Relaxed structures: AlPO4

The crystal structure of AlPO4 was changed from P3221 to I-4, C2221 or P21. The composition was held, and the atoms and the lattice relaxed within each structure's symmetry.

AlPO4 (P21), relaxed in PBEsol (VASP):
{"group": "P2_1", "cell": {"a": 5.063, "b": 8.437, "c": 5.133, "beta": 119.49}, "sites": [["Al", "2a", 0.2612, 0.5672, 0.6722], ["O", "2a", 0.1247, 0.0421, 0.5761], ["O", "2a", 0.3394, 0.499, 0.0237], ["O", "2a", 0.3407, 0.7675, 0.6877], ["O", "2a", 0.48, 0.4592, 0.5584], ["P", "2a", 0.4102, 0.9417, 0.67]]}
